Relaxed structures: MoSTe

Biaxial strain was applied to MoSTe in the (0001) plane. Positive strain is tensile. Indices refer to the conventional cell of the ordered crystal (P-3m1). The atoms and the rest of the lattice relaxed, so that the only stress is the imposed one.

MoSTe (P-3m1), relaxed in PBE+D3(BJ) (VASP):
{"group": "P-3m1", "cell": {"a": 3.319, "c": 12.936}, "sites": [["Mo", "2d", "1/3", "2/3", 0.2257], ["S", "2d", "1/3", "2/3", 0.8885], ["Te", "2d", "1/3", "2/3", 0.6264]]}

MoSTe (P-3m1), -3% biaxial strain in the (0001) plane, relaxed in PBE+D3(BJ) (VASP):
{"group": "P-3m1", "cell": {"a": 3.219, "c": 13.096}, "sites": [["Mo", "2d", "1/3", "2/3", 0.2257], ["S", "2d", "1/3", "2/3", 0.8898], ["Te", "2d", "1/3", "2/3", 0.6249]]}

MoSTe (P-3m1), -1.5% biaxial strain in the (0001) plane, relaxed in PBE+D3(BJ) (VASP):
{"group": "P-3m1", "cell": {"a": 3.269, "c": 13.014}, "sites": [["Mo", "2d", "1/3", "2/3", 0.2257], ["S", "2d", "1/3", "2/3", 0.8892], ["Te", "2d", "1/3", "2/3", 0.6257]]}

MoSTe (P-3m1), +1.5% biaxial strain in the (0001) plane, relaxed in PBE+D3(BJ) (VASP):
{"group": "P-3m1", "cell": {"a": 3.369, "c": 12.857}, "sites": [["Mo", "2d", "1/3", "2/3", 0.2258], ["S", "2d", "1/3", "2/3", 0.8878], ["Te", "2d", "1/3", "2/3", 0.6271]]}

MoSTe (P-3m1), +3% biaxial strain in the (0001) plane, relaxed in PBE+D3(BJ) (VASP):
{"group": "P-3m1", "cell": {"a": 3.418, "c": 12.75}, "sites": [["Mo", "2d", "1/3", "2/3", 0.2252], ["S", "2d", "1/3", "2/3", 0.8877], ["Te", "2d", "1/3", "2/3", 0.6279]]}

MoSTe (P-3m1), +3% biaxial strain in the (0001) plane, other dimensions held, relaxed in PBE+D3(BJ) (VASP):
{"group": "P-3m1", "cell": {"a": 3.418, "c": 12.934}, "sites": [["Mo", "2d", "1/3", "2/3", 0.2261], ["S", "2d", "1/3", "2/3", 0.8857], ["Te", "2d", "1/3", "2/3", 0.6289]]}
